Tetragonal Hf2ZrNi4As4 from first principles

Hf2ZrNi4As4 was derived from Hf2ZrNi4Sb4 (I-42m) by replacing Sb by As.

Method
r2SCAN: meta-GGA DFT (our DFT code), gave the structure
HSE06: hybrid DFT (our DFT code), at the r2SCAN geometry
PBEsol: plane-wave DFT (our DFT code), relaxed for itself
MACE-MPA-0: machine-learned potential, relaxed for itself

Computing times, on virtual CPUs of a shared AMD EPYC server
Method | k-points | One run
r2SCAN (our DFT code) | 7×7×7 | 3.5 min on 1 CPU
r2SCAN (VASP) | 7×7×7 | not given
PBEsol (our DFT code) | 7×7×7 | 2.1 min on 1 CPU
TM (VASP) | 7×7×7 | not given
r2SCAN (our DFT code, second run) | 7×7×7 | 1.7 min on 1 CPU
HISS (our DFT code) | 7×7×7 | 86 s on 16 CPUs
HSE06 (our DFT code) | 7×7×7 | 67 s on 16 CPUs
MACE-MPA-0 | n/a | under 1 s on 1 CPU
One run is the wall time to compute the 11-atom cell from scratch, at fixed geometry with those k-points, plus any analysis of its bands, orbitals and charges, which differs between methods.

The properties listed below are for a state with no moment on Ni.

Properties
Band gap (eV): r2SCAN gives 0.66, HSE06 gives 0.84, PBEsol gives 0.57
Formation energy (eV/atom): r2SCAN gives −0.787, PBEsol gives −0.725, MACE-MPA-0 gives −0.669
Volume per atom (Å³): r2SCAN gives 17.22, PBEsol gives 16.94, MACE-MPA-0 gives 17.21
Bulk modulus (GPa): MACE-MPA-0 gives 132
Harmonic-mean electron mass (m_e): r2SCAN gives 0.586, HSE06 gives 0.462, PBEsol gives 0.570
Harmonic-mean hole mass (m_e): r2SCAN gives 0.96, HSE06 gives 0.33, PBEsol gives 0.56

In r2SCAN the gap is indirect; the valence edge is mainly Hf d and Ni d. In VASP, r2SCAN gives a harmonic-mean hole mass of 0.49 m_e. Local-orbital PBEsol in the program SIESTA disagrees on the harmonic-mean hole mass, giving 1.28 m_e.

Stability
At 0 K, PBEsol finds no imaginary vibration at the zone centre.

Structure
Tetragonal, I-42m (No. 121), with a = 5.767 Å, c = 11.393 Å
Ni 8i (0.249, 0.249, 0.3746)
Zr 2a (0, 0, 0)
As 4c (0, 1/2, 0), 4e (0, 0, 0.2569)
Hf 4d (0, 1/2, 1/4)